Computed properties of PbSiGe4 (Cc)

PbSiGe4 was derived from SnGe2 (Imm2; itself made from Ge by substitution) by replacing Sn by Pb, then replacing 50% of the Pb by Si in an ordered pattern.

The geometry is from r2SCAN (our DFT code, 500 eV cutoff) under symmetry constraints. Values from PBEsol (our DFT code) and the machine-learned potential PET-OMat-S follow a separate relaxation.

Computing times, on virtual CPUs of a shared AMD EPYC server
Method | k-points | One run
r2SCAN (our DFT code) | 5×5×4 | 2.7 min on 1 CPU
PBEsol (our DFT code) | 5×5×4 | 1.9 min on 1 CPU
SCAN (VASP) | 5×5×4 | not given
TM (VASP) | 5×5×4 | not given
HSE06 (our DFT code) | 5×5×4 | 4.6 min on 12 CPUs
PET-OMat-S | n/a | under 1 s on 1 CPU
One run is the wall time to compute the 12-atom cell from scratch, at fixed geometry with those k-points, plus any analysis of its bands, orbitals and charges, which differs between methods.

The density of states is a broadened average over interpolated bands, and can be 20% or more from the value at the Fermi level itself.

The crystal is monoclinic (Cc). Its primitive cell in extended XYZ format, in Å:
12
Lattice="-2.0717 6.2061 2.9051 -2.0717 -6.2061 2.9051 4.1281 0 5.7996" pbc="T T T"
Ge -0.179 -1.887 5.806
Ge -1.895 4.072 2.832
Ge -0.021 -0.086 10.159
Ge -0.013 0.086 4.354
Ge 0.169 2.134 5.732
Ge 1.885 -4.319 8.706
Ge -0.024 6.011 5.875
Ge -2.088 0.195 2.975
Si 0.003 4.125 4.354
Si 2.067 2.081 7.254
Pb 2.068 -2.044 7.255
Pb 0.004 -4.162 4.355

Property | r2SCAN | PBEsol | PET-OMat-S
Formation energy (eV/atom) | 0.115 | 0.129 | 0.128
Volume per atom (Å³) | 24.83 | 24.75 | 25.90
Bulk modulus (GPa) | n/a | 60 | 52
Density of states within 0.4 eV of E_F (states/eV per atom) | 0.04 | 0.07 | n/a
Shear modulus (GPa) | n/a | 37 | 33
Debye temperature from elasticity (K) | n/a | 284 | 272

It has no band gap in r2SCAN.

At 0 K, r2SCAN finds no imaginary vibration at the zone centre. In r2SCAN it is unstable against its elements.